Relaxed structures: MgLa2Ge2

One point defect at a time was put into MgLa2Ge2: La-on-Mg antisite; La interstitial. The perfect cell has 30 atoms. Its lattice was held, and the atoms relaxed.

A neutral La-on-Mg antisite in MgLa2Ge2 (P4/mbm), 30-atom cell, relaxed in r2SCAN:
{"group": "P4/m", "cell": {"a": 7.614, "c": 13.53}, "sites": [["Ge", "4j", 0.1213, 0.3851, 0], ["Ge", "8l", 0.1182, 0.3825, 0.3345], ["La", "1a", 0, 0, 0], ["La", "4k", 0.1776, 0.6817, 0.5], ["La", "8l", 0.1842, 0.6736, 0.1696], ["Mg", "1c", 0.5, 0.5, 0], ["Mg", "2g", 0, 0, 0.3269], ["Mg", "2h", 0.5, 0.5, 0.3376]]}

A neutral La-on-Mg antisite in MgLa2Ge2 (P4/mbm), 30-atom cell, relaxed in PBEsol:
{"group": "P4/m", "cell": {"a": 7.524, "c": 13.345}, "sites": [["Ge", "4j", 0.123, 0.385, 0], ["Ge", "8l", 0.1195, 0.3809, 0.3341], ["La", "1a", 0, 0, 0], ["La", "4k", 0.1772, 0.68, 0.5], ["La", "8l", 0.1826, 0.6743, 0.1688], ["Mg", "1c", 0.5, 0.5, 0], ["Mg", "2g", 0, 0, 0.3294], ["Mg", "2h", 0.5, 0.5, 0.3364]]}

A neutral La interstitial in MgLa2Ge2 (P4/mbm), 30-atom cell, relaxed in r2SCAN:
{"group": "P4", "cell": {"a": 7.614, "c": 13.53}, "sites": [["Ge", "4d", 0.1195, 0.3821, 0.5054], ["Ge", "4d", 0.1246, 0.3863, 0.8357], ["Ge", "4d", 0.1306, 0.3867, 0.1668], ["La", "1b", 0.5, 0.5, 0.2333], ["La", "4d", 0.1558, 0.6936, 0.0023], ["La", "4d", 0.1646, 0.6872, 0.3416], ["La", "4d", 0.1798, 0.6778, 0.6691], ["Mg", "1a", 0, 0, 0.1721], ["Mg", "1a", 0, 0, 0.5114], ["Mg", "1a", 0, 0, 0.8258], ["Mg", "1b", 0.5, 0.5, 0.024], ["Mg", "1b", 0.5, 0.5, 0.5001], ["Mg", "1b", 0.5, 0.5, 0.8162]]}

A neutral La interstitial in MgLa2Ge2 (P4/mbm), 30-atom cell, relaxed in PBEsol:
{"group": "P4", "cell": {"a": 7.524, "c": 13.345}, "sites": [["Ge", "4d", 0.1236, 0.3823, 0.504], ["Ge", "4d", 0.1261, 0.3851, 0.835], ["Ge", "4d", 0.1347, 0.3879, 0.1658], ["La", "1b", 0.5, 0.5, 0.2433], ["La", "4d", 0.1555, 0.6922, 0.0011], ["La", "4d", 0.1614, 0.6872, 0.3398], ["La", "4d", 0.1788, 0.6775, 0.669], ["Mg", "1a", 0, 0, 0.1703], ["Mg", "1a", 0, 0, 0.5112], ["Mg", "1a", 0, 0, 0.8253], ["Mg", "1b", 0.5, 0.5, 0.0328], ["Mg", "1b", 0.5, 0.5, 0.5059], ["Mg", "1b", 0.5, 0.5, 0.8192]]}
